Relaxed structures: InGaSe2

In InGaSe2, one In atom in 8 was replaced by Hg or Pb. All runs used one cell of 32 atoms, in which the atoms and the lattice relaxed.

InGaSe2 (P-6m2), relaxed in PBE+D3(BJ) (GPAW):
{"group": "P-6m2", "cell": {"a": 3.898, "c": 16.274}, "sites": [["Ga", "2i", "2/3", "1/3", 0.0754], ["In", "2g", 0, 0, 0.4147], ["Se", "2h", "1/3", "2/3", 0.1446], ["Se", "2i", "2/3", "1/3", 0.3314]]}

Hg substituting for In in InGaSe2 (P-6m2), 1 in 8, spin-polarized, relaxed in PBE+D3(BJ) (GPAW):
{"group": "P3m1", "cell": {"a": 7.829, "c": 15.93}, "sites": [["Ga", "1c", "2/3", "1/3", 0.0765], ["Ga", "1c", "2/3", "1/3", 0.9219], ["Ga", "3d", 0.1668, 0.3336, 0.0761], ["Ga", "3d", 0.1672, 0.3344, 0.9215], ["Hg", "1a", 0, 0, 0.5748], ["In", "1a", 0, 0, 0.408], ["In", "3d", 0.0034, 0.5017, 0.4171], ["In", "3d", 0.0087, 0.5043, 0.5921], ["Se", "1b", "1/3", "2/3", 0.1456], ["Se", "1b", "1/3", "2/3", 0.8515], ["Se", "1c", "2/3", "1/3", 0.3343], ["Se", "1c", "2/3", "1/3", 0.669], ["Se", "3d", 0.1636, 0.3271, 0.6727], ["Se", "3d", 0.1695, 0.339, 0.3282], ["Se", "3d", 0.3331, 0.1666, 0.1458], ["Se", "3d", 0.3333, 0.1667, 0.8527]]}

Pb substituting for In in InGaSe2 (P-6m2), 1 in 8, spin-polarized, relaxed in PBE+D3(BJ) (GPAW):
{"group": "P3m1", "cell": {"a": 7.839, "c": 16.318}, "sites": [["Ga", "1c", "2/3", "1/3", 0.0757], ["Ga", "1c", "2/3", "1/3", 0.9248], ["Ga", "3d", 0.1661, 0.3323, 0.925], ["Ga", "3d", 0.1662, 0.3324, 0.0755], ["In", "1a", 0, 0, 0.3994], ["In", "3d", 0.0023, 0.5012, 0.4152], ["In", "3d", 0.0031, 0.5015, 0.5862], ["Pb", "1a", 0, 0, 0.5867], ["Se", "1b", "1/3", "2/3", 0.1428], ["Se", "1b", "1/3", "2/3", 0.8578], ["Se", "1c", "2/3", "1/3", 0.3345], ["Se", "1c", "2/3", "1/3", 0.6667], ["Se", "3d", 0.1729, 0.3458, 0.3273], ["Se", "3d", 0.1734, 0.3468, 0.6741], ["Se", "3d", 0.3334, 0.1667, 0.1443], ["Se", "3d", 0.3334, 0.1667, 0.8563]]}
